Relaxed structures: Co3Pd

Films of Co3Pd with (110) faces were cut to different thicknesses. Each has the bulk's composition, and bare surfaces. Indices refer to the conventional cell of the ordered crystal (Pmmm). On the cubic axes of the simpler crystal in which Co and Pd aren't told apart, (110) is of the type {111}. The in-plane lattice was held at the bulk's, and all atoms relaxed.

The (110) surface of Co3Pd (Pmmm), 4.1 Å film, spin-polarized, relaxed in PBEsol (GPAW):
8
Lattice="5.1865 0 0 0 4.3429 0 0 0 15.0677" pbc="T T F"
Pd 0 0.642 6.408
Co 2.593 0.638 6.555
Co 1.401 2.792 6.614
Co 3.785 2.792 6.614
Co 1.401 1.293 8.454
Co 3.785 1.293 8.454
Co 2.593 3.448 8.513
Pd 0 3.443 8.66

The (110) surface of Co3Pd (Pmmm), 6.2 Å film, spin-polarized, relaxed in PBEsol (GPAW):
12
Lattice="5.1865 0 0 0 4.3429 0 0 0 17.1355" pbc="T T F"
Pd 0 0.626 6.417
Co 2.593 0.616 6.608
Co 1.421 2.748 6.568
Co 3.765 2.748 6.568
Co 1.392 1.276 8.568
Co 3.795 1.276 8.568
Pd 0 3.447 8.568
Co 2.593 3.447 8.568
Co 2.593 1.936 10.527
Co 1.421 4.147 10.567
Co 3.765 4.147 10.567
Pd 0 1.926 10.719

The (110) surface of Co3Pd (Pmmm), 8.3 Å film, spin-polarized, relaxed in PBEsol (GPAW):
16
Lattice="5.1865 0 0 0 4.3429 0 0 0 19.2032" pbc="T T F"
Pd 0 0.635 6.401
Co 2.593 0.607 6.581
Co 1.426 2.757 6.581
Co 3.76 2.757 6.581
Co 1.41 1.29 8.512
Co 3.776 1.29 8.512
Co 2.593 3.443 8.589
Pd 0 3.474 8.572
Pd 0 1.888 10.631
Co 2.593 1.919 10.614
Co 1.41 4.071 10.691
Co 3.776 4.071 10.691
Co 2.593 0.411 12.622
Co 1.426 2.605 12.622
Co 3.76 2.605 12.622
Pd 0 0.384 12.802
